Relaxed structures from a DFT study of Sr on Si's site in Si3N4 (P31c)

They can include metastable forms and reference structures, such as a clean host or a free molecule. Learned potentials proposed many of the starting structures, and made any amorphous part.

A periodic cell (N48Si35Sr, charge +1, net moment 1 μB), relaxed in DD-RSH-CAM:
84
Lattice="3.8763 -6.7139 5.6197 -7.7525 0 5.6197 -3.8763 -6.7139 -5.6197" pbc="T T T"
N -3.855 -6.678 -4.014
N -2.641 -8.829 -2.648
N -6.347 -6.706 -2.573
N -2.647 -4.533 -2.629
N -1.157 -6.413 -1.32
N -1.135 -2.608 -1.251
N -4.921 -9.321 -1.231
Si -3.478 -8.274 -1.235
N -3.921 -6.632 -1.225
N -8.8 -6.376 -1.236
Si -5.54 -6.113 -1.154
Si -2.627 -5.503 -1.221
N -5.62 -4.39 -1.15
Si -6.172 -9.54 -0.002
Si -0.896 -7.516 -0.034
Si -7.978 -7.254 0.01
Si -2.273 -2.885 0.028
N -2.398 -8.47 0.108
Si -5.209 -3.27 0.07
Sr -3.369 -10.945 0.208
N -6.325 -6.781 0.215
N -2.677 -4.556 0.218
N -5.475 -9.036 1.527
N -8.765 -7.004 1.526
N -1.646 -2.286 1.55
Si 0.204 -11.63 1.627
Si -10.3 -7.791 1.598
Si -5.505 -7.279 1.646
N -1.105 -6.936 1.589
N -5.015 -4.083 1.584
N -1.283 -10.923 1.661
Si -2.593 -7.78 1.712
N -3.905 -6.672 1.684
Si -3.542 -4.987 1.659
Si -1.603 -0.535 1.653
N -3.869 -11.189 2.599
N -7.738 -4.506 2.571
N 0.056 -4.471 2.551
Si 1.624 -3.784 2.689
Si -7.991 -6.182 2.843
Si -0.192 -6.176 2.8
Si -6.175 -3.855 2.837
Si -9.07 -3.458 2.844
Si -1.296 -3.409 2.819
Si -4.101 -12.885 2.874
Si -2.245 -10.533 2.925
Si -5.211 -10.138 2.87
N -6.505 -11.283 3.029
N -2.682 -8.845 3.035
N 1.402 -6.822 2.987
N -6.344 -6.713 3.017
N -2.575 -4.566 3.032
N -6.518 -2.158 3.03
N 2.186 -4.597 4.099
N -4.951 -9.352 4.375
N -3.827 -6.693 4.449
N -0.965 -6.353 4.378
Si 2.297 -6.303 4.363
Si -5.49 -6.201 4.418
Si -2.53 -5.565 4.445
N -5.554 -4.452 4.36
Si -6.455 -12.251 4.473
Si -3.519 -8.398 4.475
Si -7.393 -1.727 4.453
N -3.854 -2.221 5.282
N 0.023 -8.968 5.353
N -7.122 -8.193 5.403
Si -0.227 -7.315 5.635
Si -5.191 -3.272 5.568
Si -6.078 -9.546 5.665
N -6.248 -7.039 5.746
N -6.667 -11.159 5.787
N -2.563 -8.771 5.849
N 1.426 -6.736 5.809
N -2.581 -4.541 5.84
N -6.455 -2.114 5.824
N -4.991 -4.088 7.073
N -5.403 -9.074 7.18
N -1.007 -6.981 7.17
Si -3.523 -5 7.248
Si -2.535 -7.822 7.288
Si -5.454 -7.368 7.256
N -3.854 -6.693 7.273
N -3.825 -6.745 10.063

A periodic cell (N48Si35Sr, charge +2, net moment 2 μB), relaxed in DD-RSH-CAM:
84
Lattice="3.8763 -6.7139 5.6197 -7.7525 0 5.6197 -3.8763 -6.7139 -5.6197" pbc="T T T"
N -3.839 -6.697 -4.008
N -2.618 -8.841 -2.648
N -6.31 -6.707 -2.583
N -2.614 -4.561 -2.625
N -1.604 -11.256 -1.454
Si -3.526 -8.301 -1.323
N -8.772 -6.398 -1.255
N -1.013 -6.287 -1.305
N -4.929 -9.337 -1.247
N -3.865 -6.65 -1.201
Si -5.509 -6.121 -1.163
Si -2.576 -5.506 -1.203
N -5.596 -4.398 -1.162
N -1.118 -2.631 -1.248
N -1.146 -8.708 -0.188
Si -6.172 -9.555 -0.005
Si -7.959 -7.27 -0.001
Si -0.295 -7.011 0.037
Si -2.264 -2.88 0.027
N -2.409 -8.577 0.104
Si -5.195 -3.276 0.057
Sr -3.359 -11.027 0.182
N -6.295 -6.79 0.205
N -2.651 -4.561 0.223
N -5.456 -9.044 1.523
N -8.75 -7.007 1.521
N -1.648 -2.289 1.544
Si 0.232 -11.669 1.64
Si -10.284 -7.814 1.593
Si -5.471 -7.291 1.631
N -1.021 -6.913 1.572
N -3.848 -6.695 1.649
N -4.999 -4.087 1.57
Si -1.593 -0.542 1.625
N -1.224 -10.908 1.654
Si -2.512 -7.752 1.726
Si -3.529 -4.986 1.653
N -7.721 -4.462 2.471
N 0.053 -4.464 2.515
N -3.833 -11.189 2.599
Si -5.201 -10.179 2.822
Si -7.948 -6.138 2.769
Si -6.155 -3.822 2.812
Si 1.668 -3.847 2.79
Si -1.29 -3.43 2.789
Si -4.07 -12.899 2.861
Si -2.206 -10.544 2.907
Si -0.155 -6.137 2.85
Si -9.061 -3.458 2.877
N -6.471 -11.322 3.004
N -2.63 -8.835 3.025
N 1.406 -6.843 2.983
N -6.317 -6.702 3.001
N -2.573 -4.585 3.029
N -6.525 -2.142 3.009
N -4.954 -9.338 4.349
Si 2.314 -6.187 4.331
N -5.562 -4.42 4.34
Si -6.451 -12.319 4.421
Si -3.478 -8.369 4.449
N -3.853 -6.693 4.449
N -0.971 -6.365 4.385
Si -5.498 -6.15 4.416
Si -2.534 -5.564 4.45
Si -7.391 -1.723 4.446
N 0.03 -8.979 5.335
N -3.848 -2.233 5.289
Si -0.193 -7.324 5.632
Si -5.197 -3.273 5.589
Si -5.663 -9.882 5.744
N -6.531 -11.276 5.816
N -2.576 -8.79 5.837
N -6.359 -6.874 5.763
N 1.446 -6.74 5.789
N -2.588 -4.549 5.837
N -6.449 -2.106 5.81
N -4.998 -4.094 7.083
N -5.457 -9.065 7.167
Si -5.492 -7.322 7.225
N -0.994 -6.988 7.157
N -3.872 -6.705 7.231
Si -3.545 -5.001 7.246
Si -2.533 -7.81 7.271
N -3.83 -6.762 10.044
